Relaxed structures: Nb2O5

In Nb2O5, every O atom was replaced by S or Se. Each began in the structure of Nb2O5, and the atoms and the lattice relaxed within its symmetry.

Nb2O5 (C2/m), relaxed in r2SCAN (our DFT code) (doubtful):
{"group": "C2/m", "cell": {"a": 8.343, "b": 6.781, "c": 5.486, "beta": 128.39}, "sites": [["Nb", "4i", 0.2234, 0.5, 0.6283], ["O", "2a", 0, 0, 0], ["O", "4f", 0.25, 0.25, 0.5], ["O", "4i", 0.0871, 0.5, 0.7875]]}

Nb2O5 (C2/m), relaxed in vdW-DF3-opt2 (Quantum ESPRESSO):
{"group": "C2/m", "cell": {"a": 8.227, "b": 6.914, "c": 5.198, "beta": 127.09}, "sites": [["Nb", "4i", 0.2218, 0.5, 0.6243], ["O", "2a", 0, 0, 0], ["O", "4f", 0.25, 0.25, 0.5], ["O", "4i", 0.0867, 0.5, 0.8023]]}

Nb2S5 (C2/m), unstable to distortion according to a learned potential, relaxed in r2SCAN (our DFT code):
{"group": "C2/m", "cell": {"a": 9.673, "b": 8.351, "c": 6.499, "beta": 126.8}, "sites": [["Nb", "4i", 0.214, 0.5, 0.6222], ["S", "2a", 0, 0, 0], ["S", "4f", 0.25, 0.25, 0.5], ["S", "4i", 0.0842, 0.5, 0.8165]]}

Nb2S5 (C2/m), unstable to distortion according to a learned potential, relaxed in PBEsol (our DFT code):
{"group": "C2/m", "cell": {"a": 9.572, "b": 8.31, "c": 6.42, "beta": 126.89}, "sites": [["Nb", "4i", 0.2116, 0.5, 0.6197], ["S", "2a", 0, 0, 0], ["S", "4f", 0.25, 0.25, 0.5], ["S", "4i", 0.0832, 0.5, 0.8205]]}

Nb2S5 (C2/m), unstable to distortion according to a learned potential, relaxed in vdW-DF3-opt2 (Quantum ESPRESSO):
{"group": "C2/m", "cell": {"a": 9.543, "b": 8.406, "c": 6.256, "beta": 126.0}, "sites": [["Nb", "4i", 0.2121, 0.5, 0.6201], ["S", "2a", 0, 0, 0], ["S", "4f", 0.25, 0.25, 0.5], ["S", "4i", 0.0841, 0.5, 0.8297]]}

Nb2Se5 (C2/m), unstable to distortion according to a learned potential, relaxed in r2SCAN (our DFT code):
{"group": "C2/m", "cell": {"a": 10.092, "b": 8.756, "c": 6.822, "beta": 126.88}, "sites": [["Nb", "4i", 0.2118, 0.5, 0.6205], ["Se", "2a", 0, 0, 0], ["Se", "4f", 0.25, 0.25, 0.5], ["Se", "4i", 0.0845, 0.5, 0.8229]]}

Nb2Se5 (C2/m), unstable to distortion according to a learned potential, relaxed in PBEsol (our DFT code):
{"group": "C2/m", "cell": {"a": 9.956, "b": 8.707, "c": 6.7, "beta": 126.91}, "sites": [["Nb", "4i", 0.2083, 0.5, 0.6177], ["Se", "2a", 0, 0, 0], ["Se", "4f", 0.25, 0.25, 0.5], ["Se", "4i", 0.0837, 0.5, 0.8306]]}

Nb2Se5 (C2/m), unstable to distortion according to a learned potential, relaxed in vdW-DF3-opt2 (Quantum ESPRESSO):
{"group": "C2/m", "cell": {"a": 10.001, "b": 8.804, "c": 6.586, "beta": 126.58}, "sites": [["Nb", "4i", 0.208, 0.5, 0.6165], ["Se", "2a", 0, 0, 0], ["Se", "4f", 0.25, 0.25, 0.5], ["Se", "4i", 0.0868, 0.5, 0.8391]]}
